Relaxed structures: Pb5Sn2Se2Te5

In Pb5Sn2Se2Te5, one Sn atom in 6 (next to 3 Se and 3 Te) was replaced by Al, Ga or Ge. All runs used one cell of 42 atoms, in which the atoms and the lattice relaxed.

Pb5Sn2Se2Te5 (Cm), relaxed in PBEsol:
{"group": "Cm", "cell": {"a": 7.708, "b": 4.457, "c": 25.603, "beta": 95.87}, "sites": [["Pb", "2a", 0.0015, 0.5, 0.5032], ["Pb", "2a", 0.0737, 0, 0.221], ["Pb", "2a", 0.2842, 0.5, 0.3526], ["Pb", "2a", 0.3566, 0, 0.0706], ["Pb", "2a", 0.4258, 0.5, 0.7777], ["Se", "2a", 0.0704, 0.5, 0.7118], ["Se", "2a", 0.4289, 0, 0.2869], ["Sn", "2a", 0.1411, 0.5, 0.9242], ["Sn", "2a", 0.2175, 0, 0.6502], ["Te", "2a", 0.1427, 0, 0.4282], ["Te", "2a", 0.2152, 0.5, 0.1457], ["Te", "2a", 0.2843, 0, 0.8536], ["Te", "2a", 0.3599, 0.5, 0.5791], ["Te", "2a", 0.4981, 0.5, 0.9951]]}

Al substituting for Sn (next to 3 Se and 3 Te) in Pb5Sn2Se2Te5 (Cm), 1 in 6, relaxed in r2SCAN:
42
Lattice="6.7514 -3.8979 -0.0052 6.7556 3.9053 -0.0026 -2.2654 1.3079 25.698" pbc="T T T"
Pb 2.241 -1.294 1.841
Pb 6.744 -1.295 1.811
Pb 4.498 2.611 1.814
Te 4.49 -2.592 3.723
Te 2.242 1.307 3.724
Te 6.745 1.311 3.721
Pb -0.001 0 5.701
Pb 4.495 0.002 5.704
Pb 9.001 0.011 5.702
Se 2.241 -1.294 7.378
Se 6.744 -1.281 7.377
Se 4.486 2.603 7.379
Pb 4.53 -2.615 9.115
Pb 2.229 1.291 9.111
Pb 6.752 1.33 9.108
Te 4.493 0.003 11.025
Te 9 0.013 11.023
Te -0.016 0.01 11.09
Pb 2.313 -1.336 13.005
Pb 6.761 -1.252 12.99
Pb 4.469 2.574 12.993
Te 4.575 -2.642 14.944
Te 2.136 1.235 14.986
Te 6.754 1.438 14.984
Sn 4.535 0.003 16.648
Sn 9.02 -0.024 16.646
Al 0.03 -0.018 16.917
Se 6.729 -1.634 18.092
Se 1.974 -1.139 18.144
Se 4.784 2.792 18.095
Pb 4.513 -2.605 19.95
Pb 2.202 1.288 19.971
Pb 6.741 1.354 19.968
Te -0.02 0.011 21.801
Te 4.475 0.012 21.891
Te 8.983 0.024 21.888
Sn 2.27 -1.311 23.731
Sn 6.734 -1.229 23.746
Sn 4.436 2.586 23.749
Te 4.48 -2.586 25.523
Te 2.226 1.318 25.525
Te 6.727 1.319 25.523

Al substituting for Sn (next to 3 Se and 3 Te) in Pb5Sn2Se2Te5 (Cm), 1 in 6, relaxed in PBEsol:
42
Lattice="6.6523 -3.8407 -0.0059 6.6584 3.8513 -0.0029 -2.2343 1.29 25.3511" pbc="T T T"
Pb 2.209 -1.275 1.785
Pb 6.644 -1.272 1.782
Pb 4.43 2.575 1.785
Te 4.434 -2.56 3.677
Te 2.215 1.284 3.678
Te 6.654 1.291 3.675
Pb -0.004 0.003 5.627
Pb 4.43 0.005 5.622
Pb 8.869 0.012 5.619
Se 2.224 -1.284 7.292
Se 6.653 -1.263 7.287
Se 4.426 2.562 7.29
Pb 4.461 -2.575 8.987
Pb 2.192 1.273 8.984
Pb 6.652 1.316 8.981
Te 4.432 0.001 10.881
Te 8.874 0.013 10.878
Te -0.001 0.001 10.98
Pb 2.278 -1.315 12.84
Pb 6.654 -1.217 12.824
Pb 4.387 2.538 12.827
Te 4.561 -2.633 14.79
Te 2.079 1.201 14.807
Te 6.658 1.45 14.804
Sn 4.442 0.012 16.469
Sn 8.869 -0.002 16.466
Al 0.004 -0.003 16.591
Se 6.635 -1.566 17.867
Se 1.976 -1.141 17.892
Se 4.68 2.729 17.87
Pb 4.391 -2.535 19.655
Pb 2.205 1.299 19.672
Pb 6.636 1.292 19.669
Te -0.022 0.013 21.5
Te 4.416 0.011 21.584
Te 8.857 0.022 21.581
Sn 2.195 -1.267 23.396
Sn 6.628 -1.248 23.4
Sn 4.401 2.576 23.403
Te 4.415 -2.549 25.171
Te 2.2 1.296 25.174
Te 6.636 1.298 25.172

Ga substituting for Sn (next to 3 Se and 3 Te) in Pb5Sn2Se2Te5 (Cm), 1 in 6, relaxed in r2SCAN:
42
Lattice="6.72 -3.8798 0.0019 6.7317 3.9001 0.001 -2.2343 1.29 25.8723" pbc="T T T"
Pb 2.246 -1.297 1.794
Pb 6.73 -1.286 1.812
Pb 4.491 2.595 1.811
Te 4.474 -2.583 3.778
Te 2.241 1.296 3.778
Te 6.729 1.311 3.779
Pb 0.005 -0.003 5.72
Pb 4.49 0.007 5.714
Pb 8.971 0.008 5.715
Se 2.236 -1.291 7.443
Se 6.72 -1.289 7.447
Se 4.488 2.605 7.446
Pb 4.492 -2.593 9.159
Pb 2.239 1.295 9.157
Pb 6.73 1.313 9.158
Te 0.001 -0.001 11.115
Te 4.481 0.006 11.108
Te 8.967 0.016 11.109
Pb 2.271 -1.311 13.071
Pb 6.73 -1.257 13.07
Pb 4.465 2.58 13.069
Te 4.517 -2.608 15.017
Te 2.217 1.286 15.015
Te 6.727 1.337 15.016
Ga 0.021 -0.012 16.778
Sn 4.494 -0.002 16.782
Sn 8.98 0.009 16.783
Se 2.226 -1.285 18.424
Se 6.727 -1.284 18.428
Se 4.488 2.596 18.427
Pb 4.473 -2.582 20.042
Pb 2.268 1.307 20.046
Pb 6.734 1.283 20.047
Te -0.002 0.001 22.09
Te 4.482 0.003 22.084
Te 8.97 0.017 22.085
Sn 2.242 -1.294 23.871
Sn 6.732 -1.3 23.874
Sn 4.503 2.6 23.873
Te 2.248 1.298 25.748
Te 6.732 1.304 25.749
Te 4.474 -2.583 25.751

Ga substituting for Sn (next to 3 Se and 3 Te) in Pb5Sn2Se2Te5 (Cm), 1 in 6, relaxed in PBEsol:
42
Lattice="6.6265 -3.8258 -0.0027 6.6366 3.8434 -0.0013 -2.2163 1.2796 25.547" pbc="T T T"
Pb 2.21 -1.276 1.775
Pb 6.63 -1.266 1.794
Pb 4.422 2.56 1.795
Te 4.414 -2.549 3.717
Te 2.209 1.275 3.717
Te 6.637 1.292 3.715
Pb -0.001 0.001 5.664
Pb 4.421 0.009 5.654
Pb 8.839 0.01 5.653
Se 2.21 -1.276 7.339
Se 6.628 -1.271 7.339
Se 4.424 2.565 7.34
Pb 4.423 -2.554 9.055
Pb 2.198 1.28 9.055
Pb 6.627 1.3 9.054
Te 0 0 10.986
Te 4.417 0.005 10.96
Te 8.841 0.016 10.959
Pb 2.242 -1.295 12.932
Pb 6.627 -1.225 12.923
Pb 4.384 2.543 12.924
Te 4.47 -2.581 14.837
Te 2.162 1.258 14.836
Te 6.628 1.342 14.834
Ga 0.001 -0.001 16.629
Sn 4.419 0.007 16.587
Sn 8.84 0.013 16.586
Se 2.159 -1.246 18.15
Se 6.627 -1.302 18.153
Se 4.451 2.581 18.155
Pb 4.39 -2.534 19.787
Pb 2.229 1.298 19.797
Pb 6.627 1.264 19.795
Te -0.011 0.006 21.769
Te 4.41 0.006 21.781
Te 8.836 0.021 21.779
Sn 2.194 -1.267 23.568
Sn 6.622 -1.273 23.569
Sn 4.424 2.571 23.57
Te 4.401 -2.541 25.401
Te 2.207 1.288 25.401
Te 6.625 1.288 25.399

Ge substituting for Sn (next to 3 Se and 3 Te) in Pb5Sn2Se2Te5 (Cm), 1 in 6, relaxed in r2SCAN (doubtful: the cells may differ in a second way, such as a distortion that only some of them made, so their differences needn't come from the stated change):
42
Lattice="6.7483 -3.8961 -0.0157 6.7482 3.896 -0.0078 -2.2944 1.3247 26.0646" pbc="T T T"
Pb 2.246 -1.296 1.74
Pb 6.745 -1.297 1.73
Pb 4.496 2.599 1.737
Te 4.48 -2.587 3.859
Te 2.229 1.31 3.866
Te 6.728 1.311 3.858
Pb -0.005 0.003 5.668
Pb 4.494 0.003 5.662
Pb 8.993 0.003 5.655
Se 2.228 -1.286 7.583
Se 6.724 -1.283 7.573
Se 4.473 2.611 7.581
Pb 4.485 -2.589 9.117
Pb 2.253 1.307 9.123
Pb 6.743 1.291 9.115
Te 4.472 0.016 11.238
Te 8.971 0.015 11.23
Te -0.022 0.013 11.291
Pb 6.744 -1.291 13.04
Pb 4.49 2.597 13.048
Pb 2.255 -1.302 13.051
Te 4.569 -2.638 15.207
Te 2.124 1.259 15.203
Te 6.72 1.427 15.195
Ge 0.007 -0.004 16.625
Sn 4.508 -0.004 16.926
Sn 9.006 -0.006 16.918
Se 2.241 -1.294 18.609
Se 6.697 -1.22 18.615
Se 4.405 2.603 18.623
Pb 6.734 1.326 20.15
Pb 4.48 -2.586 20.151
Pb 2.218 1.297 20.158
Te -0.058 0.034 22.335
Te 4.441 0.035 22.288
Te 8.939 0.033 22.28
Sn 2.211 -1.276 23.997
Sn 6.712 -1.278 23.992
Sn 4.463 2.619 24
Te 4.438 -2.562 25.989
Te 2.185 1.334 25.996
Te 6.685 1.336 25.988

Ge substituting for Sn (next to 3 Se and 3 Te) in Pb5Sn2Se2Te5 (Cm), 1 in 6, relaxed in PBEsol:
42
Lattice="6.655 -3.8423 -0.0078 6.6593 3.8497 -0.0039 -2.241 1.2939 25.4289" pbc="T T T"
Pb 2.215 -1.279 1.767
Pb 6.653 -1.276 1.766
Pb 4.436 2.568 1.77
Te 4.428 -2.557 3.709
Te 2.211 1.287 3.713
Te 6.65 1.291 3.709
Pb -0.004 0.003 5.619
Pb 4.434 0.005 5.614
Pb 8.872 0.007 5.61
Se 2.21 -1.276 7.325
Se 6.645 -1.27 7.324
Se 4.427 2.572 7.328
Pb 4.437 -2.562 8.983
Pb 2.209 1.284 8.984
Pb 6.652 1.294 8.98
Te 4.425 0.011 10.922
Te 8.863 0.012 10.919
Te -0.012 0.007 10.97
Pb 2.244 -1.296 12.837
Pb 6.65 -1.253 12.829
Pb 4.414 2.559 12.833
Te 4.499 -2.598 14.801
Te 2.129 1.246 14.808
Te 6.645 1.383 14.804
Ge 0.016 -0.009 16.5
Sn 4.438 0.003 16.521
Sn 8.876 0.005 16.518
Se 6.636 -1.35 18.044
Se 2.113 -1.22 18.041
Se 4.491 2.62 18.048
Pb 4.42 -2.552 19.698
Pb 2.215 1.298 19.704
Pb 6.643 1.283 19.7
Te -0.027 0.016 21.65
Te 4.411 0.016 21.68
Te 8.851 0.021 21.676
Sn 2.199 -1.27 23.456
Sn 6.635 -1.263 23.45
Sn 4.416 2.577 23.454
Te 4.406 -2.544 25.287
Te 2.191 1.301 25.29
Te 6.628 1.302 25.286
